Trigonal K2SrGeCl6 from first principles

This crystal was derived from Li2PbGeCl6 (R3) by replacing Li by Ag, then replacing Pb by Sr, then replacing Ag by K.

How was it computed?
r2SCAN: meta-GGA DFT (our DFT code), gave the structure
G0W0@HSE06: many-body GW (VASP), at the r2SCAN geometry
PBEsol: plane-wave DFT (our DFT code), relaxed for itself

Computing times, on virtual CPUs of a shared Intel Xeon server
Method | k-points | One run
r2SCAN (our DFT code) | 4×4×4 | 60 s on 1 CPU
PBEsol (our DFT code) | 4×4×4 | 48 s on 1 CPU
r2SCAN (our DFT code, second run) | 4×4×4 | 37 s on 1 CPU
HSE06 (our DFT code) | 2×2×2 | 56 s on 1 CPU
DD-r2SCANH (our DFT code) | 3×3×3 | 1.8 min on 2 CPUs
G0W0@HSE06 (VASP) | 2×2×2 | not given
evGW0@PBEsol (VASP) | 2×2×2 | not given
One run is the wall time to compute the 10-atom cell from scratch, at fixed geometry with those k-points, plus any analysis of its bands, orbitals and charges, which differs between methods. One run of DD-r2SCANH (our DFT code) leaves out the run for its permittivity. Semilocal runs correct the energies, forces and stresses of HSE06 (our DFT code) for a coarse k-mesh, and a single run's time leaves them out.

The G0W0@HSE06 gap is rough, as its basis and k-mesh aren't fully converged.

Where are the atoms?
The crystal is trigonal (R3). Its primitive cell in POSCAR format:
K2SrGeCl6
1.0
3.7675 2.1752 6.2352
-3.7675 2.1752 6.2352
0 -4.3503 6.2352
K Cl Ge Sr
2 6 1 1
Direct
0.0333 0.0333 0.0333
0.5347 0.5347 0.5347
0.5765 0.9758 0.1705
0.9758 0.1705 0.5765
0.1705 0.5765 0.9758
0.4575 0.0973 0.6512
0.0973 0.6512 0.4575
0.6512 0.4575 0.0973
0.3158 0.3158 0.3158
0.8129 0.8129 0.8129

What is known of its stability?
At 0 K, r2SCAN finds no imaginary vibration at the zone centre.

What does the calculation predict?
Property | Method and value
Band gap (eV) | r2SCAN gives 4.31, G0W0@HSE06 gives 6.40, PBEsol gives 3.84
Formation energy (eV/atom) | r2SCAN gives −1.989, PBEsol gives −1.811
Volume per atom (Å³) | r2SCAN gives 30.66, PBEsol gives 29.84
Mean static permittivity | r2SCAN gives 12.5, PBEsol gives 10.8
Bulk modulus (GPa) | PBEsol gives 25

In r2SCAN the gap is nearly direct; the valence edge is mainly Cl p and Ge s. The self-consistent evGW0@PBEsol in the program VASP gives a band gap of 6.14 eV.